Crystal record: Ga6As3PN2 (P1)

Ga6As3PN2 was derived from GaN (P63mc) by replacing 66.7% of the N by P in an ordered pattern, then replacing 75% of the P by As in an ordered pattern.

Method
The geometry is from PBEsol (VASP, 520 eV cutoff). Single-point runs followed with the hybrid PBE0 (VASP) and r2SCAN+rVV10 (VASP). Values from the machine-learned potential PET-OMat-S follow a separate relaxation.

Computing times, on virtual CPUs of a shared server
Method | k-points | One run
PBEsol (VASP) | 5×5×5 | 4.4 min on 4 CPUs
r2SCAN+rVV10 (VASP) | 5×5×5 | 6 min on 8 CPUs
PBE0 (VASP) | 3×3×3 | 10 min on 16 CPUs
PET-OMat-S | n/a | under 1 s on 1 CPU
One run is the wall time to compute the 12-atom cell from scratch, at fixed geometry with those k-points, plus any analysis of its bands, orbitals and charges, which differs between methods.

The formation energy's elemental references include orthorhombic P. In PBEsol, the valence edge lies off the points of symmetry and was only roughly located, which at times puts the hole mass 10% or more off.

Structure
The crystal is triclinic (P1). Its primitive cell in fractional coordinates:
a, b, c = 6.017, 6.394, 6.359 Å; α, β, γ = 60.17°, 90.03°, 90.01°
P 0.8752 0.3495 0.6563
N 0.8787 0.6677 0.0233
N 0.3785 0.6621 0.3127
As 0.8747 0.9872 0.3381
As 0.3743 0.3464 0.9932
As 0.3741 0.9868 0.6762
Ga 0.4861 0.3802 0.6101
Ga 0.5462 0.6654 0.0421
Ga 0.4728 0.9495 0.3251
Ga 0.9722 0.3849 0.9982
Ga 0.0451 0.6585 0.2996
Ga 0.9721 0.9617 0.725

Stability
At 0 K, PET-OMat-S finds no imaginary vibration at the zone centre.

Properties
Property | Method and value
Band gap (eV) | PBEsol gives 0.91, PBE0 gives 2.54, r2SCAN+rVV10 gives 1.39
Formation energy (eV/atom) | PBEsol gives −0.321, PET-OMat-S gives −0.296
Volume per atom (Å³) | PBEsol gives 17.69, PET-OMat-S gives 18.42
Bulk modulus (GPa) | PET-OMat-S gives 85
Harmonic-mean electron mass (m_e) | PBEsol gives 0.087, r2SCAN+rVV10 gives 0.111
Harmonic-mean hole mass (m_e) | PBEsol gives 0.45

In PBEsol the gap is indirect; the valence edge is mainly As p and Ga p; the conduction edge is mainly Ga s and As s.